Relaxed structures: TiCu3Al2

In TiCu3Al2, one Al atom in 12 was replaced by Si, Zn or In. All runs used one cell of 36 atoms, in which the atoms and the lattice relaxed.

TiCu3Al2 (P63/mmc), relaxed in r2SCAN+SOC:
{"group": "P6_3/mmc", "cell": {"a": 4.102, "c": 11.104}, "sites": [["Al", "4f", "1/3", "2/3", 0.0932], ["Cu", "2a", 0, 0, 0], ["Cu", "4f", "1/3", "2/3", 0.6387], ["Ti", "2b", 0, 0, 0.25]]}

Si substituting for Al in TiCu3Al2 (P63/mmc), 1 in 12, relaxed in r2SCAN:
{"group": "P31m", "cell": {"a": 7.095, "c": 11.079}, "sites": [["Al", "1a", 0, 0, 0.0876], ["Al", "2b", "1/3", "2/3", 0.0954], ["Al", "2b", "1/3", "2/3", 0.4075], ["Al", "3c", 0, 0.3319, 0.9065], ["Al", "3c", 0, 0.3377, 0.5974], ["Cu", "1a", 0, 0, 0.6264], ["Cu", "1a", 0, 0, 0.8542], ["Cu", "2b", "1/3", "2/3", 0.641], ["Cu", "2b", "1/3", "2/3", 0.8635], ["Cu", "3c", 0, 0.3284, 0.363], ["Cu", "3c", 0, 0.3333, 0.1388], ["Cu", "3c", 0, 0.6637, 0.0008], ["Cu", "3c", 0, 0.6759, 0.5003], ["Si", "1a", 0, 0, 0.3919], ["Ti", "3c", 0, 0.668, 0.7502], ["Ti", "3c", 0, 0.6689, 0.2514]]}

Si substituting for Al in TiCu3Al2 (P63/mmc), 1 in 12, relaxed in PBEsol:
{"group": "P31m", "cell": {"a": 7.082, "c": 11.012}, "sites": [["Al", "1a", 0, 0, 0.0897], ["Al", "2b", "1/3", "2/3", 0.0974], ["Al", "2b", "1/3", "2/3", 0.4056], ["Al", "3c", 0, 0.3318, 0.9047], ["Al", "3c", 0, 0.3373, 0.599], ["Cu", "1a", 0, 0, 0.6266], ["Cu", "1a", 0, 0, 0.8541], ["Cu", "2b", "1/3", "2/3", 0.6409], ["Cu", "2b", "1/3", "2/3", 0.8636], ["Cu", "3c", 0, 0.3285, 0.3628], ["Cu", "3c", 0, 0.3333, 0.1387], ["Cu", "3c", 0, 0.6637, 0.0009], ["Cu", "3c", 0, 0.6757, 0.5003], ["Si", "1a", 0, 0, 0.3908], ["Ti", "3c", 0, 0.6678, 0.7502], ["Ti", "3c", 0, 0.6691, 0.2513]]}

Zn substituting for Al in TiCu3Al2 (P63/mmc), 1 in 12, relaxed in r2SCAN:
{"group": "P31m", "cell": {"a": 7.102, "c": 11.104}, "sites": [["Al", "1a", 0, 0, 0.0934], ["Al", "2b", "1/3", "2/3", 0.0933], ["Al", "2b", "1/3", "2/3", 0.4078], ["Al", "3c", 0, 0.3333, 0.9069], ["Al", "3c", 0, 0.3337, 0.5919], ["Cu", "1a", 0, 0, 0.6386], ["Cu", "1a", 0, 0, 0.8618], ["Cu", "2b", "1/3", "2/3", 0.6391], ["Cu", "2b", "1/3", "2/3", 0.8615], ["Cu", "3c", 0, 0.333, 0.1389], ["Cu", "3c", 0, "1/3", 0.3614], ["Cu", "3c", 0, 0.6664, 0], ["Cu", "3c", 0, 0.6672, 0.5], ["Ti", "3c", 0, 0.6655, 0.2504], ["Ti", "3c", 0, 0.6668, 0.7495], ["Zn", "1a", 0, 0, 0.4056]]}

Zn substituting for Al in TiCu3Al2 (P63/mmc), 1 in 12, relaxed in PBEsol:
{"group": "P31m", "cell": {"a": 7.089, "c": 11.029}, "sites": [["Al", "1a", 0, 0, 0.0959], ["Al", "2b", "1/3", "2/3", 0.0954], ["Al", "2b", "1/3", "2/3", 0.4056], ["Al", "3c", 0, 0.3334, 0.9048], ["Al", "3c", 0, 0.3335, 0.5938], ["Cu", "1a", 0, 0, 0.6384], ["Cu", "1a", 0, 0, 0.8619], ["Cu", "2b", "1/3", "2/3", 0.6388], ["Cu", "2b", "1/3", "2/3", 0.8615], ["Cu", "3c", 0, 0.3333, 0.1388], ["Cu", "3c", 0, 0.3334, 0.3616], ["Cu", "3c", 0, 0.6664, 0.0001], ["Cu", "3c", 0, 0.6673, 0.5], ["Ti", "3c", 0, 0.666, 0.2505], ["Ti", "3c", 0, 0.6668, 0.7496], ["Zn", "1a", 0, 0, 0.4035]]}

In substituting for Al in TiCu3Al2 (P63/mmc), 1 in 12, relaxed in r2SCAN:
{"group": "P31m", "cell": {"a": 7.143, "c": 11.15}, "sites": [["Al", "1a", 0, 0, 0.093], ["Al", "2b", "1/3", "2/3", 0.0913], ["Al", "2b", "1/3", "2/3", 0.407], ["Al", "3c", 0, 0.3313, 0.596], ["Al", "3c", 0, 0.3343, 0.906], ["Cu", "1a", 0, 0, 0.6476], ["Cu", "1a", 0, 0, 0.8658], ["Cu", "2b", "1/3", "2/3", 0.6377], ["Cu", "2b", "1/3", "2/3", 0.8597], ["Cu", "3c", 0, 0.334, 0.1371], ["Cu", "3c", 0, 0.3473, 0.3583], ["Cu", "3c", 0, 0.6543, 0.5041], ["Cu", "3c", 0, 0.6673, 0.9991], ["In", "1a", 0, 0, 0.4046], ["Ti", "3c", 0, 0.6652, 0.2479], ["Ti", "3c", 0, 0.667, 0.7508]]}

In substituting for Al in TiCu3Al2 (P63/mmc), 1 in 12, relaxed in PBEsol:
{"group": "P31m", "cell": {"a": 7.128, "c": 11.08}, "sites": [["Al", "1a", 0, 0, 0.0949], ["Al", "2b", "1/3", "2/3", 0.0935], ["Al", "2b", "1/3", "2/3", 0.4048], ["Al", "3c", 0, 0.331, 0.5978], ["Al", "3c", 0, 0.3343, 0.9041], ["Cu", "1a", 0, 0, 0.6478], ["Cu", "1a", 0, 0, 0.8661], ["Cu", "2b", "1/3", "2/3", 0.6373], ["Cu", "2b", "1/3", "2/3", 0.8597], ["Cu", "3c", 0, 0.3341, 0.137], ["Cu", "3c", 0, 0.3472, 0.3582], ["Cu", "3c", 0, 0.6539, 0.5039], ["Cu", "3c", 0, 0.6671, 0.9992], ["In", "1a", 0, 0, 0.4038], ["Ti", "3c", 0, 0.6658, 0.248], ["Ti", "3c", 0, 0.667, 0.7508]]}

In substituting for Al in TiCu3Al2 (P63/mmc), 1 in 12, relaxed in r2SCAN+SOC:
{"group": "P31m", "cell": {"a": 7.142, "c": 11.15}, "sites": [["Al", "1a", 0, 0, 0.0927], ["Al", "2b", "1/3", "2/3", 0.0914], ["Al", "2b", "1/3", "2/3", 0.407], ["Al", "3c", 0, 0.3314, 0.5961], ["Al", "3c", 0, 0.3342, 0.9061], ["Cu", "1a", 0, 0, 0.6472], ["Cu", "1a", 0, 0, 0.8654], ["Cu", "2b", "1/3", "2/3", 0.6378], ["Cu", "2b", "1/3", "2/3", 0.8598], ["Cu", "3c", 0, 0.334, 0.1372], ["Cu", "3c", 0, 0.3473, 0.3583], ["Cu", "3c", 0, 0.6545, 0.5041], ["Cu", "3c", 0, 0.6671, 0.999], ["In", "1a", 0, 0, 0.4044], ["Ti", "3c", 0, 0.6652, 0.2478], ["Ti", "3c", 0, 0.6671, 0.7508]]}
